Relaxed structures: Hf3In4

In Hf3In4, a fraction x of the Hf atoms was replaced by Zr. Every composition used one cell of 14 atoms with 6 of these sites, and the atoms and the lattice relaxed.

Hf3In4 (P4/mbm), relaxed in r2SCAN (VASP):
{"group": "P4/mbm", "cell": {"a": 10.21, "c": 3.113}, "sites": [["Hf", "2c", 0, 0.5, 0.5], ["Hf", "4g", 0.1896, 0.6896, 0], ["In", "8j", 0.0483, 0.2064, 0.5]]}

Hf3In4 (P4/mbm), relaxed in PBEsol (VASP):
{"group": "P4/mbm", "cell": {"a": 10.135, "c": 3.081}, "sites": [["Hf", "2c", 0, 0.5, 0.5], ["Hf", "4g", 0.1889, 0.6889, 0], ["In", "8j", 0.0493, 0.2062, 0.5]]}

Hf2ZrIn4 (P4/mbm), relaxed in PBEsol (VASP):
{"group": "P4/mbm", "cell": {"a": 10.133, "c": 3.097}, "sites": [["Hf", "4g", 0.1933, 0.6933, 0], ["In", "8j", 0.0453, 0.2051, 0.5], ["Zr", "2c", 0, 0.5, 0.5]]}

Hf3Zr3In8 (Amm2), relaxed in PBEsol (VASP):
{"group": "Amm2", "cell": {"a": 3.11, "b": 14.33, "c": 14.376}, "sites": [["Hf", "2a", 0, 0, 0.1835], ["Hf", "2b", 0.5, 0, 0.5126], ["Hf", "2b", 0.5, 0, 0.9994], ["In", "4e", 0.5, 0.1149, 0.3312], ["In", "4e", 0.5, 0.1313, 0.6727], ["In", "4e", 0.5, 0.1694, 0.1231], ["In", "4e", 0.5, 0.1714, 0.8759], ["Zr", "2a", 0, 0, 0.8003], ["Zr", "4d", 0, 0.1905, 0.4992]]}

HfZr5In8 (Cmmm), relaxed in PBEsol (VASP):
{"group": "Cmmm", "cell": {"a": 14.261, "b": 14.39, "c": 3.141}, "sites": [["Hf", "2d", 0, 0, 0.5], ["In", "8q", 0.1253, 0.1688, 0.5], ["In", "8q", 0.1695, 0.3738, 0.5], ["Zr", "2c", 0, 0.5, 0.5], ["Zr", "4g", 0.1946, 0, 0], ["Zr", "4i", 0, 0.3044, 0]]}

Zr3In4 (P4/mbm), relaxed in PBEsol (VASP):
{"group": "P4/mbm", "cell": {"a": 10.126, "c": 3.153}, "sites": [["In", "8j", 0.0408, 0.2047, 0.5], ["Zr", "2c", 0, 0.5, 0.5], ["Zr", "4g", 0.1981, 0.6981, 0]]}
